Computed properties of ScGaIn2O6 (P-3m1)

This crystal was built from ScInO3 (P63/mmc) by making a 2 + 2 superlattice of Sc and Ga (0001) planes (on the ordered crystal's own axes).

Method
The geometry is from PBEsol (VASP, 520 eV cutoff) under symmetry constraints. Single-point runs followed with r2SCAN (VASP). Values from the machine-learned potential SevenNet-l3i5+D3(BJ) follow a separate relaxation.

Computing times, on virtual CPUs of a shared server
Method | k-points | One run
PBEsol (VASP) | 7×7×1 | 7.9 min on 1 CPU
r2SCAN (VASP) | 7×7×1 | 35 min on 2 CPUs
SevenNet-l3i5+D3(BJ) | n/a | 1.4 s on 1 CPU
One run is the wall time to compute the 20-atom cell from scratch, at fixed geometry with those k-points, plus any analysis of its bands, orbitals and charges, which differs between methods.

Structure
{"space_group": "P-3m1 (No. 164)", "abc_angstrom": [3.39, 3.39, 24.489], "angles": [90, 90, 120], "sites": [["O", "2c", 0, 0, 0.1291], ["O", "2c", 0, 0, 0.3791], ["O", "2d", 0.3333, 0.6667, 0.4585], ["O", "2d", 0.6667, 0.3333, 0.0427], ["O", "2d", 0.3333, 0.6667, 0.2997], ["O", "2d", 0.6667, 0.3333, 0.2155], ["Ga", "2d", 0.3333, 0.6667, 0.3791], ["Sc", "2d", 0.6667, 0.3333, 0.1291], ["In", "2c", 0, 0, 0.2584], ["In", "1a", 0, 0, 0], ["In", "1b", 0, 0, 0.5]]}

Stability
At 0 K, SevenNet-l3i5+D3(BJ) finds no imaginary vibration in a supercell of 80 atoms.

Properties
Band gap (eV): PBEsol gives 1.73, r2SCAN gives 2.37
Formation energy (eV/atom): PBEsol gives −2.203, SevenNet-l3i5+D3(BJ) gives −2.173
Volume per atom (Å³): PBEsol gives 12.19, SevenNet-l3i5+D3(BJ) gives 12.41
Bulk modulus (GPa): SevenNet-l3i5+D3(BJ) gives 158

In PBEsol the gap is indirect; the valence edge is mainly O p; the conduction edge is mainly In s, O s and Ga s.